Relaxed structures: InGaSSe

In InGaSSe, a fraction x of the Se atoms was replaced by Te. Every composition used one cell of 24 atoms with 6 of these sites, and the atoms and the lattice relaxed.

InGaSTe (P-6m2), relaxed in PBE+D3(BJ) (VASP):
{"group": "P-6m2", "cell": {"a": 3.955, "c": 16.533}, "sites": [["Ga", "2h", "1/3", "2/3", 0.0745], ["In", "2g", 0, 0, 0.4164], ["S", "2i", "2/3", "1/3", 0.1291], ["Te", "2h", "1/3", "2/3", 0.3195]]}
